Relaxed structures: TaSSe

In a sheet of TaSSe, every Ta atom was replaced by Zr, Hf or W. Each began in the structure of TaSSe, and the atoms and the in-plane lattice relaxed within its symmetry.

A sheet of ZrSSe, relaxed in r2SCAN (VASP):
3
Lattice="3.6428 0 0 -1.8214 3.1548 0 0 0 16.2779" pbc="T T F"
Se 0 2.103 6.521
Zr 0 0 8.253
S 0 2.103 9.752

A sheet of ZrSSe, relaxed in LDA (GPAW):
3
Lattice="3.549 0 0 -1.7745 3.0735 0 0 0 16.2779" pbc="T T F"
Se 0 2.049 6.522
Zr 0 0 8.258
S 0 2.049 9.746

A sheet of ZrSSe, relaxed in r2SCAN+rVV10 (VASP):
3
Lattice="3.6304 0 0 -1.8152 3.1441 0 0 0 16.2779" pbc="T T F"
Se 0 2.096 6.518
Zr 0 0 8.253
S 0 2.096 9.755

A sheet of HfSSe, relaxed in r2SCAN (VASP):
3
Lattice="3.5958 0 0 -1.7979 3.1141 0 0 0 16.2651" pbc="T T F"
Se 0 2.076 6.528
Hf 0 0 8.242
S 0 2.076 9.737

A sheet of HfSSe, relaxed in LDA (GPAW):
3
Lattice="3.5192 0 0 -1.7596 3.0477 0 0 0 16.2651" pbc="T T F"
Se 0 2.032 6.525
Hf 0 0 8.245
S 0 2.032 9.736

A sheet of HfSSe, relaxed in r2SCAN+rVV10 (VASP):
3
Lattice="3.5847 0 0 -1.7924 3.1044 0 0 0 16.2651" pbc="T T F"
Se 0 2.07 6.525
Hf 0 0 8.242
S 0 2.07 9.739

A sheet of WSSe, relaxed in r2SCAN+rVV10 (VASP):
3
Lattice="3.2306 0 0 -1.6153 2.7978 0 0 0 16.2012" pbc="T T F"
Se 0 1.865 6.495
W 0 0 8.192
S 0 1.865 9.721

A sheet of HfSSe, held on the lattice of TaSSe, relaxed in r2SCAN (VASP):
3
Lattice="3.4034 0 0 -1.7017 2.9475 0 0 0 16.2502" pbc="T T F"
Se 0 1.965 6.471
Hf 0 0 8.231
S 0 1.965 9.779

A sheet of HfSSe, held on the lattice of TaSSe, relaxed in PBEsol (Quantum ESPRESSO):
3
Lattice="3.3607 0 0 -1.6803 2.9104 0 0 0 16.2502" pbc="T T F"
Se 0 1.94 6.455
Hf 0 0 8.235
S 0 1.94 9.791

A sheet of HfSSe, held on the lattice of TaSSe, relaxed in LDA (GPAW):
3
Lattice="3.3338 0 0 -1.6669 2.8871 0 0 0 16.2502" pbc="T T F"
Se 0 1.925 6.462
Hf 0 0 8.235
S 0 1.925 9.784

A sheet of HfSSe, held on the lattice of TaSSe, relaxed in r2SCAN+rVV10 (VASP):
3
Lattice="3.394 0 0 -1.697 2.9393 0 0 0 16.2502" pbc="T T F"
Se 0 1.96 6.469
Hf 0 0 8.231
S 0 1.96 9.782
